Relaxed structures: GaSe

One point defect at a time was put into strained GaSe: Ga vacancy (site 1 of 2); Ga vacancy (site 2 of 2); Li interstitial. The perfect cell has 32 atoms. Its lattice was held, and the atoms relaxed.

A neutral Ga vacancy (site 1 of 2) in GaSe (P-6m2), under -0.75% of biaxial strain in the (0001) plane, 32-atom cell, relaxed in PBE+D3(BJ) (GPAW):
{"group": "P3m1", "cell": {"a": 7.502, "c": 15.946}, "sites": [["Ga", "1a", 0, 0, 0.4203], ["Ga", "1a", 0, 0, 0.5747], ["Ga", "1c", "2/3", "1/3", 0.9975], ["Ga", "3d", 0.0017, 0.5009, 0.5748], ["Ga", "3d", 0.0017, 0.5009, 0.4202], ["Ga", "3d", 0.1649, 0.3298, 0.9199], ["Ga", "3d", 0.1649, 0.3298, 0.0751], ["Se", "1a", 0, 0, 0.1527], ["Se", "1a", 0, 0, 0.8424], ["Se", "1b", "1/3", "2/3", 0.343], ["Se", "1b", "1/3", "2/3", 0.652], ["Se", "3d", 0.3337, 0.1669, 0.6498], ["Se", "3d", 0.3337, 0.1669, 0.3452], ["Se", "3d", 0.5177, 0.0354, 0.871], ["Se", "3d", 0.5177, 0.0354, 0.1241]]}

A neutral Ga vacancy (site 2 of 2) in GaSe (P-6m2), under -0.75% of biaxial strain in the (0001) plane, 32-atom cell, spin-polarized, relaxed in PBE+D3(BJ) (GPAW):
31
Lattice="3.7508 -6.4966 0 3.7508 6.4966 0 0 0 15.9462" pbc="T T T"
Ga 3.739 0.006 1.226
Ga 3.756 -6.481 1.267
Ga 1.88 -3.232 1.267
Ga 5.619 -3.24 1.251
Se 5.612 -1.07 2.435
Se 3.744 2.166 2.435
Se 3.755 -4.316 2.474
Se 1.881 -1.067 2.47
Se 3.42 4.153 5.425
Se 5.517 1.033 5.543
Se 3.227 -2.085 6.299
Se 1.672 0.608 6.299
Ga 5.502 -1.169 6.683
Ga 3.603 2.121 6.683
Ga 3.557 -4.43 6.913
Ga 2.148 -0.913 8.501
Ga 5.757 -0.979 9.116
Ga 3.895 2.246 9.116
Ga 3.828 -4.274 9.365
Se 4.103 4.547 9.958
Se 3.812 -1.99 10.236
Se 2.046 1.067 10.236
Se 5.668 1.12 10.453
Se 3.752 -4.318 13.542
Se 1.865 -1.076 13.525
Se 5.636 -1.072 13.536
Se 3.754 2.188 13.536
Ga 3.756 -6.484 14.748
Ga 1.878 -3.231 14.748
Ga 5.626 -3.235 14.74
Ga 3.743 0.008 14.714

A neutral Li interstitial in GaSe (P-6m2), under -0.75% of biaxial strain in the (0001) plane, 32-atom cell, relaxed in PBE+D3(BJ) (GPAW):
{"group": "P3m1", "cell": {"a": 7.502, "c": 15.946}, "sites": [["Ga", "1a", 0, 0, 0.4265], ["Ga", "1a", 0, 0, 0.5817], ["Ga", "1c", "2/3", "1/3", 0.0667], ["Ga", "1c", "2/3", "1/3", 0.9142], ["Ga", "3d", 0.002, 0.501, 0.5806], ["Ga", "3d", 0.0057, 0.5029, 0.427], ["Ga", "3d", 0.1621, 0.3241, 0.0752], ["Ga", "3d", 0.1651, 0.3302, 0.9207], ["Li", "1c", "2/3", "1/3", 0.2495], ["Se", "1a", 0, 0, 0.1561], ["Se", "1a", 0, 0, 0.8437], ["Se", "1b", "1/3", "2/3", 0.3472], ["Se", "1b", "1/3", "2/3", 0.6568], ["Se", "3d", 0.0045, 0.5022, 0.8448], ["Se", "3d", 0.3351, 0.1676, 0.6553], ["Se", "3d", 0.3365, 0.1682, 0.3508], ["Se", "3d", 0.5013, 0.0026, 0.1481]]}
